Relaxed structures: GeSb2Se2Te2

In GeSb2Se2Te2, every Sb atom was replaced by Sc or Bi. Each began in the structure of GeSb2Se2Te2, and the atoms and the lattice relaxed within its symmetry.

GeSb2Se2Te2 (R3m), unstable to distortion according to a learned potential, relaxed in PBEsol (VASP):
{"group": "R3m", "cell": {"a": 4.109, "c": 37.947}, "sites": [["Ge", "3a", 0, 0, 0.0075], ["Sb", "3a", 0, 0, 0.1352], ["Sb", "3a", 0, 0, 0.8566], ["Se", "3a", 0, 0, 0.4288], ["Se", "3a", 0, 0, 0.7079], ["Te", "3a", 0, 0, 0.2921], ["Te", "3a", 0, 0, 0.5718]]}

GeBi2Se2Te2 (R3m), unstable to distortion according to a learned potential, relaxed in PBEsol (VASP):
{"group": "R3m", "cell": {"a": 4.158, "c": 38.899}, "sites": [["Bi", "3a", 0, 0, 0.1396], ["Bi", "3a", 0, 0, 0.8689], ["Ge", "3a", 0, 0, 0.993], ["Se", "3a", 0, 0, 0.294], ["Se", "3a", 0, 0, 0.5757], ["Te", "3a", 0, 0, 0.4237], ["Te", "3a", 0, 0, 0.7051]]}
